Relaxed structures: TiW8

In TiW8, every Ti atom was replaced by Al, Ni or Cu. Each began in the structure of TiW8, and the atoms and the lattice relaxed within its symmetry.

TiW8 (I4/mmm), relaxed in PBEsol (GPAW):
{"group": "I4/mmm", "cell": {"a": 9.46, "c": 3.144}, "sites": [["Ti", "2a", 0, 0, 0], ["W", "8h", 0.1678, 0.1678, 0.5], ["W", "8i", 0, 0.3325, 0]]}

TiW8 (I4/mmm), relaxed in SG4 (VASP):
{"group": "I4/mmm", "cell": {"a": 9.469, "c": 3.149}, "sites": [["Ti", "2a", 0, 0, 0], ["W", "8h", 0.1678, 0.1678, 0.5], ["W", "8i", 0, 0.3324, 0]]}

AlW8 (I4/mmm), relaxed in PBEsol (GPAW):
{"group": "I4/mmm", "cell": {"a": 9.451, "c": 3.139}, "sites": [["Al", "2a", 0, 0, 0], ["W", "8h", 0.1692, 0.1692, 0.5], ["W", "8i", 0, 0.3299, 0]]}

AlW8 (I4/mmm), relaxed in SG4 (VASP):
{"group": "I4/mmm", "cell": {"a": 9.46, "c": 3.141}, "sites": [["Al", "2a", 0, 0, 0], ["W", "8h", 0.1691, 0.1691, 0.5], ["W", "8i", 0, 0.3299, 0]]}

NiW8 (I4/mmm), relaxed in PBEsol (GPAW):
{"group": "I4/mmm", "cell": {"a": 9.293, "c": 3.173}, "sites": [["Ni", "2a", 0, 0, 0], ["W", "8h", 0.1633, 0.1633, 0.5], ["W", "8i", 0, 0.3299, 0]]}

NiW8 (I4/mmm), relaxed in SG4 (VASP):
{"group": "I4/mmm", "cell": {"a": 9.305, "c": 3.175}, "sites": [["Ni", "2a", 0, 0, 0], ["W", "8h", 0.1633, 0.1633, 0.5], ["W", "8i", 0, 0.33, 0]]}

CuW8 (I4/mmm), relaxed in PBEsol (GPAW):
{"group": "I4/mmm", "cell": {"a": 9.36, "c": 3.154}, "sites": [["Cu", "2a", 0, 0, 0], ["W", "8h", 0.1662, 0.1662, 0.5], ["W", "8i", 0, 0.3308, 0]]}

CuW8 (I4/mmm), relaxed in SG4 (VASP):
{"group": "I4/mmm", "cell": {"a": 9.369, "c": 3.157}, "sites": [["Cu", "2a", 0, 0, 0], ["W", "8h", 0.166, 0.166, 0.5], ["W", "8i", 0, 0.3308, 0]]}

NiW8 (I4/mmm), held on the lattice of TiW8, relaxed in r2SCAN (VASP):
{"group": "I4/mmm", "cell": {"a": 9.514, "c": 3.166}, "sites": [["Ni", "2a", 0, 0, 0], ["W", "8h", 0.1639, 0.1639, 0.5], ["W", "8i", 0, 0.3298, 0]]}

NiW8 (I4/mmm), held on the lattice of TiW8, relaxed in PBEsol (GPAW):
{"group": "I4/mmm", "cell": {"a": 9.46, "c": 3.144}, "sites": [["Ni", "2a", 0, 0, 0], ["W", "8h", 0.164, 0.164, 0.5], ["W", "8i", 0, 0.3301, 0]]}

NiW8 (I4/mmm), held on the lattice of TiW8, relaxed in SG4 (VASP):
{"group": "I4/mmm", "cell": {"a": 9.469, "c": 3.149}, "sites": [["Ni", "2a", 0, 0, 0], ["W", "8h", 0.1639, 0.1639, 0.5], ["W", "8i", 0, 0.3302, 0]]}
